Relaxed structures: ZrCo2

The amount of Nb in ZrCo2 was varied, by putting it in place of one Zr atom in cells of 24 and 12 atoms. In each cell the atoms and the lattice relaxed.

ZrCo2 (Fd-3m), relaxed in optB88-vdW (SIESTA):
{"group": "Fd-3m", "origin": 2, "cell": {"a": 6.868}, "sites": [["Co", "16c", 0, 0, 0], ["Zr", "8b", 0.125, 0.125, 0.625]]}

Nb substituting for Zr in ZrCo2 (Fd-3m), 12.5% Nb, relaxed in r2SCAN (VASP):
{"group": "P-43m", "cell": {"a": 6.818}, "sites": [["Co", "4e", 0.3753, 0.3753, 0.3753], ["Co", "12i", 0.1233, 0.1233, 0.3716], ["Nb", "1a", 0, 0, 0], ["Zr", "3c", 0, 0.5, 0.5], ["Zr", "4e", 0.2475, 0.2475, 0.7525]]}

Nb substituting for Zr in ZrCo2 (Fd-3m), 12.5% Nb, relaxed in PBEsol (VASP):
{"group": "P-43m", "cell": {"a": 6.779}, "sites": [["Co", "4e", 0.3752, 0.3752, 0.3752], ["Co", "12i", 0.1234, 0.1234, 0.3718], ["Nb", "1a", 0, 0, 0], ["Zr", "3c", 0, 0.5, 0.5], ["Zr", "4e", 0.2476, 0.2476, 0.7524]]}

Nb substituting for Zr in ZrCo2 (Fd-3m), 12.5% Nb, relaxed in optB88-vdW (SIESTA):
{"group": "P-43m", "cell": {"a": 6.853}, "sites": [["Co", "4e", 0.3752, 0.3752, 0.3752], ["Co", "12i", 0.1234, 0.1234, 0.3719], ["Nb", "1a", 0, 0, 0], ["Zr", "3c", 0, 0.5, 0.5], ["Zr", "4e", 0.2472, 0.2472, 0.7528]]}

Nb substituting for Zr in ZrCo2 (Fd-3m), 25% Nb, relaxed in r2SCAN (VASP):
{"group": "P-4m2", "cell": {"a": 4.807, "c": 6.798}, "sites": [["Co", "4j", 0, 0.2458, 0.3714], ["Co", "4k", 0.2467, 0.5, 0.1219], ["Nb", "1a", 0, 0, 0], ["Zr", "1c", 0.5, 0.5, 0.5], ["Zr", "2g", 0, 0.5, 0.755]]}

Nb substituting for Zr in ZrCo2 (Fd-3m), 25% Nb, relaxed in PBEsol (VASP):
{"group": "P-4m2", "cell": {"a": 4.78, "c": 6.757}, "sites": [["Co", "4j", 0, 0.2459, 0.3716], ["Co", "4k", 0.2469, 0.5, 0.122], ["Nb", "1a", 0, 0, 0], ["Zr", "1c", 0.5, 0.5, 0.5], ["Zr", "2g", 0, 0.5, 0.7549]]}

Nb substituting for Zr in ZrCo2 (Fd-3m), 25% Nb, relaxed in optB88-vdW (SIESTA):
{"group": "P-4m2", "cell": {"a": 4.833, "c": 6.83}, "sites": [["Co", "4j", 0, 0.246, 0.3717], ["Co", "4k", 0.2473, 0.5, 0.1223], ["Nb", "1a", 0, 0, 0], ["Zr", "1c", 0.5, 0.5, 0.5], ["Zr", "2g", 0, 0.5, 0.7556]]}
